Relaxed structures: Sb2Se2Te

The amount of Be in Sb2Se2Te was varied, by putting it in place of one Sb atom (next to 3 Se and 3 Te) in cells of 35, 20 and 10 atoms. In each cell the atoms and the lattice relaxed.

Be substituting for Sb (next to 3 Se and 3 Te) in Sb2Se2Te (R3m), 7.14% Be, relaxed in r2SCAN+rVV10 (VASP):
{"group": "R3", "cell": {"a": 10.812, "c": 29.799}, "sites": [["Be", "3a", 0, 0, 0.8163], ["Sb", "3a", 0, 0, 0.6465], ["Sb", "9b", 0.0375, 0.7982, 0.3121], ["Sb", "9b", 0.0481, 0.8079, 0.5241], ["Sb", "9b", 0.1393, 0.4295, 0.6484], ["Sb", "9b", 0.1452, 0.425, 0.8573], ["Se", "3a", 0, 0, 0.0326], ["Se", "3a", 0, 0, 0.2525], ["Se", "9b", 0.0485, 0.8095, 0.9203], ["Se", "9b", 0.0504, 0.8119, 0.6982], ["Se", "9b", 0.1428, 0.4294, 0.2522], ["Se", "9b", 0.1455, 0.4235, 0.0317], ["Te", "3a", 0, 0, 0.4646], ["Te", "9b", 0.049, 0.8107, 0.1307], ["Te", "9b", 0.1459, 0.4326, 0.4648]]}

Be substituting for Sb (next to 3 Se and 3 Te) in Sb2Se2Te (R3m), 7.14% Be, relaxed in rev-vdW-DF2 (VASP):
{"group": "R3", "cell": {"a": 10.863, "c": 29.323}, "sites": [["Be", "3a", 0, 0, 0.3884], ["Sb", "3a", 0, 0, 0.2195], ["Sb", "9b", 0.0398, 0.801, 0.8848], ["Sb", "9b", 0.0481, 0.8075, 0.0943], ["Sb", "9b", 0.1405, 0.4297, 0.2204], ["Sb", "9b", 0.1453, 0.4249, 0.4275], ["Se", "3a", 0, 0, 0.6069], ["Se", "3a", 0, 0, 0.8239], ["Se", "9b", 0.0475, 0.8115, 0.4913], ["Se", "9b", 0.0489, 0.8106, 0.2726], ["Se", "9b", 0.1424, 0.4288, 0.8239], ["Se", "9b", 0.145, 0.4267, 0.6057], ["Te", "3a", 0, 0, 0.0331], ["Te", "9b", 0.0499, 0.8112, 0.6991], ["Te", "9b", 0.1474, 0.4341, 0.0338]]}

Be substituting for Sb (next to 3 Se and 3 Te) in Sb2Se2Te (R3m), 12.5% Be, relaxed in r2SCAN+rVV10 (VASP):
{"group": "R3m", "cell": {"a": 8.121, "c": 29.615}, "sites": [["Be", "3a", 0, 0, 0.0401], ["Sb", "3a", 0, 0, 0.2146], ["Sb", "9b", 0.0011, 0.5006, 0.2081], ["Sb", "9b", 0.0046, 0.5023, 0.9985], ["Se", "3a", 0, 0, 0.6035], ["Se", "3a", 0, 0, 0.8237], ["Se", "9b", 0.0009, 0.5005, 0.6039], ["Se", "9b", 0.1684, 0.3367, 0.1571], ["Te", "3a", 0, 0, 0.3935], ["Te", "9b", 0.1682, 0.3365, 0.725]]}

Be substituting for Sb (next to 3 Se and 3 Te) in Sb2Se2Te (R3m), 12.5% Be, relaxed in rev-vdW-DF2 (VASP):
{"group": "R3m", "cell": {"a": 8.161, "c": 29.186}, "sites": [["Be", "3a", 0, 0, 0.0396], ["Sb", "3a", 0, 0, 0.2132], ["Sb", "9b", 0.0001, 0.5, 0.2073], ["Sb", "9b", 0.0052, 0.5026, 0.9998], ["Se", "3a", 0, 0, 0.6037], ["Se", "3a", 0, 0, 0.8212], ["Se", "9b", 0.0043, 0.5021, 0.6042], ["Se", "9b", 0.1668, 0.3335, 0.1544], ["Te", "3a", 0, 0, 0.3968], ["Te", "9b", 0.1691, 0.3383, 0.7272]]}

Be substituting for Sb (next to 3 Se and 3 Te) in Sb2Se2Te (R3m), 25% Be, relaxed in r2SCAN+rVV10 (VASP):
10
Lattice="2.0069 3.4761 0 -2.0069 3.4761 0 -2.0069 -1.1587 19.8813" pbc="T T T"
Se 0 2.317 1.886
Sb 0 4.635 3.741
Se -2.007 3.476 5.293
Te 0 2.317 8.611
Be 0 4.635 8.848
Se -2.007 3.476 11.984
Sb 0 2.317 13.587
Se -2.007 1.159 15.207
Te -2.007 3.476 18.044
Sb 0 2.317 19.861

Be substituting for Sb (next to 3 Se and 3 Te) in Sb2Se2Te (R3m), 25% Be, relaxed in rev-vdW-DF2 (VASP):
10
Lattice="2.0138 3.4881 0 -2.0138 3.4881 0 -2.0138 -1.1627 19.3063" pbc="T T T"
Se 0 2.325 1.853
Sb 0 4.651 3.72
Se -2.014 3.488 5.301
Te 0 2.325 8.334
Be 0 4.651 8.809
Se -2.014 3.488 11.461
Sb 0 2.325 13.105
Se -2.014 1.163 14.76
Te -2.014 3.488 17.39
Sb 0 2.325 19.233
